Relaxed structures: BaMg2Si2

In BaMg2Si2, every Ba atom was replaced by Sr or La. Each began in the structure of BaMg2Si2, and the atoms and the lattice relaxed within its symmetry.

BaMg2Si2 (I4/mmm), relaxed in SCAN+rVV10 (VASP):
{"group": "I4/mmm", "cell": {"a": 4.631, "c": 10.946}, "sites": [["Ba", "2a", 0, 0, 0], ["Mg", "4d", 0, 0.5, 0.25], ["Si", "4e", 0, 0, 0.3876]]}

BaMg2Si2 (I4/mmm), relaxed in vdW-DF (SIESTA):
{"group": "I4/mmm", "cell": {"a": 4.704, "c": 11.291}, "sites": [["Ba", "2a", 0, 0, 0], ["Mg", "4d", 0, 0.5, 0.25], ["Si", "4e", 0, 0, 0.3873]]}

SrMg2Si2 (I4/mmm), relaxed in PBEsol (our DFT code):
{"group": "I4/mmm", "cell": {"a": 4.452, "c": 11.148}, "sites": [["Mg", "4d", 0, 0.5, 0.25], ["Si", "4e", 0, 0, 0.3917], ["Sr", "2a", 0, 0, 0]]}

SrMg2Si2 (I4/mmm), relaxed in SCAN+rVV10 (VASP):
{"group": "I4/mmm", "cell": {"a": 4.476, "c": 11.106}, "sites": [["Mg", "4d", 0, 0.5, 0.25], ["Si", "4e", 0, 0, 0.3904], ["Sr", "2a", 0, 0, 0]]}

SrMg2Si2 (I4/mmm), relaxed in vdW-DF (SIESTA):
{"group": "I4/mmm", "cell": {"a": 4.55, "c": 11.37}, "sites": [["Mg", "4d", 0, 0.5, 0.25], ["Si", "4e", 0, 0, 0.3901], ["Sr", "2a", 0, 0, 0]]}

LaMg2Si2 (I4/mmm), relaxed in SCAN+rVV10 (VASP):
{"group": "I4/mmm", "cell": {"a": 4.316, "c": 11.431}, "sites": [["La", "2a", 0, 0, 0], ["Mg", "4d", 0, 0.5, 0.25], ["Si", "4e", 0, 0, 0.3947]]}

LaMg2Si2 (I4/mmm), relaxed in vdW-DF (SIESTA):
{"group": "I4/mmm", "cell": {"a": 4.393, "c": 11.657}, "sites": [["La", "2a", 0, 0, 0], ["Mg", "4d", 0, 0.5, 0.25], ["Si", "4e", 0, 0, 0.3941]]}

SrMg2Si2 (I4/mmm), held on the lattice of BaMg2Si2, relaxed in r2SCAN (our DFT code):
{"group": "I4/mmm", "cell": {"a": 4.653, "c": 11.009}, "sites": [["Mg", "4d", 0, 0.5, 0.25], ["Si", "4e", 0, 0, 0.3888], ["Sr", "2a", 0, 0, 0]]}

SrMg2Si2 (I4/mmm), held on the lattice of BaMg2Si2, relaxed in PBEsol (our DFT code):
{"group": "I4/mmm", "cell": {"a": 4.606, "c": 10.944}, "sites": [["Mg", "4d", 0, 0.5, 0.25], ["Si", "4e", 0, 0, 0.3894], ["Sr", "2a", 0, 0, 0]]}

SrMg2Si2 (I4/mmm), held on the lattice of BaMg2Si2, relaxed in SCAN+rVV10 (VASP):
{"group": "I4/mmm", "cell": {"a": 4.63, "c": 10.949}, "sites": [["Mg", "4d", 0, 0.5, 0.25], ["Si", "4e", 0, 0, 0.3886], ["Sr", "2a", 0, 0, 0]]}

SrMg2Si2 (I4/mmm), held on the lattice of BaMg2Si2, relaxed in vdW-DF (SIESTA):
{"group": "I4/mmm", "cell": {"a": 4.704, "c": 11.293}, "sites": [["Mg", "4d", 0, 0.5, 0.25], ["Si", "4e", 0, 0, 0.3886], ["Sr", "2a", 0, 0, 0]]}
